Relaxed structures: Bi2SSe2

In Bi2SSe2, every Bi atom was replaced by Sc, As, Y or In. Each began in the structure of Bi2SSe2, and the atoms and the lattice relaxed within its symmetry.

Bi2SSe2 (R-3m), relaxed in HSE06+D3 (VASP):
{"group": "R-3m", "cell": {"a": 4.085, "c": 29.172}, "sites": [["Bi", "6c", 0, 0, 0.3956], ["S", "3a", 0, 0, 0], ["Se", "6c", 0, 0, 0.2175]]}

Bi2SSe2 (R-3m), relaxed in LDA (CP2K):
{"group": "R-3m", "cell": {"a": 4.067, "c": 27.534}, "sites": [["Bi", "6c", 0, 0, 0.3981], ["S", "3a", 0, 0, 0], ["Se", "6c", 0, 0, 0.2108]]}

Sc2SSe2 (R-3m), relaxed in rVV10 (our DFT code):
{"group": "R-3m", "cell": {"a": 3.819, "c": 27.706}, "sites": [["S", "3a", 0, 0, 0], ["Sc", "6c", 0, 0, 0.3937], ["Se", "6c", 0, 0, 0.2221]]}

Sc2SSe2 (R-3m), relaxed in r2SCAN+D3(BJ) (our DFT code):
{"group": "R-3m", "cell": {"a": 3.781, "c": 27.579}, "sites": [["S", "3a", 0, 0, 0], ["Sc", "6c", 0, 0, 0.3934], ["Se", "6c", 0, 0, 0.2231]]}

Sc2SSe2 (R-3m), relaxed in LDA (CP2K):
{"group": "R-3m", "cell": {"a": 3.705, "c": 26.933}, "sites": [["S", "3a", 0, 0, 0], ["Sc", "6c", 0, 0, 0.3931], ["Se", "6c", 0, 0, 0.2214]]}

As2SSe2 (R-3m), relaxed in LDA (CP2K):
{"group": "R-3m", "cell": {"a": 3.686, "c": 26.692}, "sites": [["As", "6c", 0, 0, 0.3933], ["S", "3a", 0, 0, 0], ["Se", "6c", 0, 0, 0.2179]]}

Y2SSe2 (R-3m), relaxed in rVV10 (our DFT code):
{"group": "R-3m", "cell": {"a": 4.094, "c": 28.424}, "sites": [["S", "3a", 0, 0, 0], ["Se", "6c", 0, 0, 0.2207], ["Y", "6c", 0, 0, 0.3957]]}

Y2SSe2 (R-3m), relaxed in r2SCAN+D3(BJ) (our DFT code):
{"group": "R-3m", "cell": {"a": 4.064, "c": 28.389}, "sites": [["S", "3a", 0, 0, 0], ["Se", "6c", 0, 0, 0.2223], ["Y", "6c", 0, 0, 0.3952]]}

Y2SSe2 (R-3m), relaxed in LDA (CP2K):
{"group": "R-3m", "cell": {"a": 3.967, "c": 27.759}, "sites": [["S", "3a", 0, 0, 0], ["Se", "6c", 0, 0, 0.2204], ["Y", "6c", 0, 0, 0.395]]}

In2SSe2 (R-3m), unstable to distortion according to a learned potential, relaxed in rVV10 (our DFT code):
{"group": "R-3m", "cell": {"a": 3.998, "c": 27.505}, "sites": [["In", "6c", 0, 0, 0.3981], ["S", "3a", 0, 0, 0], ["Se", "6c", 0, 0, 0.2183]]}

In2SSe2 (R-3m), unstable to distortion according to a learned potential, relaxed in r2SCAN+D3(BJ) (our DFT code):
{"group": "R-3m", "cell": {"a": 3.904, "c": 27.826}, "sites": [["In", "6c", 0, 0, 0.3964], ["S", "3a", 0, 0, 0], ["Se", "6c", 0, 0, 0.2218]]}

In2SSe2 (R-3m), unstable to distortion according to a learned potential, relaxed in optB86b-vdW (VASP):
{"group": "R-3m", "cell": {"a": 3.936, "c": 27.424}, "sites": [["In", "6c", 0, 0, 0.3974], ["S", "3a", 0, 0, 0], ["Se", "6c", 0, 0, 0.2191]]}

In2SSe2 (R-3m), unstable to distortion according to a learned potential, relaxed in LDA (CP2K):
{"group": "R-3m", "cell": {"a": 3.883, "c": 26.583}, "sites": [["In", "6c", 0, 0, 0.398], ["S", "3a", 0, 0, 0], ["Se", "6c", 0, 0, 0.2174]]}

Y2SSe2 (R-3m), held on the lattice of Bi2SSe2, relaxed in HSE06+D3 (VASP):
{"group": "R-3m", "cell": {"a": 4.084, "c": 29.142}, "sites": [["S", "3a", 0, 0, 0], ["Se", "6c", 0, 0, 0.2258], ["Y", "6c", 0, 0, 0.3936]]}

Y2SSe2 (R-3m), held on the lattice of Bi2SSe2, relaxed in rVV10 (our DFT code):
{"group": "R-3m", "cell": {"a": 4.177, "c": 28.604}, "sites": [["S", "3a", 0, 0, 0], ["Se", "6c", 0, 0, 0.2233], ["Y", "6c", 0, 0, 0.3951]]}

Y2SSe2 (R-3m), held on the lattice of Bi2SSe2, relaxed in r2SCAN+D3(BJ) (our DFT code):
{"group": "R-3m", "cell": {"a": 4.094, "c": 28.909}, "sites": [["S", "3a", 0, 0, 0], ["Se", "6c", 0, 0, 0.2246], ["Y", "6c", 0, 0, 0.3943]]}

Y2SSe2 (R-3m), held on the lattice of Bi2SSe2, relaxed in LDA (CP2K):
{"group": "R-3m", "cell": {"a": 4.067, "c": 27.525}, "sites": [["S", "3a", 0, 0, 0], ["Se", "6c", 0, 0, 0.2224], ["Y", "6c", 0, 0, 0.3947]]}
